Relaxed structures: YRh

The amount of Ir in YRh was varied, by putting it in place of one Rh atom in cells of 32, 16 and 8 atoms. In each cell the atoms and the lattice relaxed.

Ir substituting for Rh in YRh (Pm-3m), 6.25% Ir, relaxed in PBEsol (Quantum ESPRESSO):
{"group": "Fm-3m", "cell": {"a": 13.528}, "sites": [["Ir", "4a", 0, 0, 0], ["Rh", "4b", 0, 0, 0.5], ["Rh", "8c", 0.25, 0.25, 0.25], ["Rh", "24d", 0, 0.25, 0.25], ["Rh", "24e", 0, 0, 0.2506], ["Y", "32f", 0.1247, 0.1247, 0.1247], ["Y", "32f", 0.125, 0.125, 0.375]]}

Ir substituting for Rh in YRh (Pm-3m), 12.5% Ir, relaxed in PBEsol (Quantum ESPRESSO):
{"group": "Pm-3m", "cell": {"a": 6.764}, "sites": [["Ir", "1a", 0, 0, 0], ["Rh", "1b", 0.5, 0.5, 0.5], ["Rh", "3c", 0, 0.5, 0.5], ["Rh", "3d", 0, 0, 0.5], ["Y", "8g", 0.2494, 0.2494, 0.2494]]}

Ir substituting for Rh in YRh (Pm-3m), 25% Ir, relaxed in PBEsol (Quantum ESPRESSO):
{"group": "Im-3m", "cell": {"a": 6.765}, "sites": [["Ir", "2a", 0, 0, 0], ["Rh", "6b", 0, 0, 0.5], ["Y", "8c", 0.25, 0.25, 0.25]]}
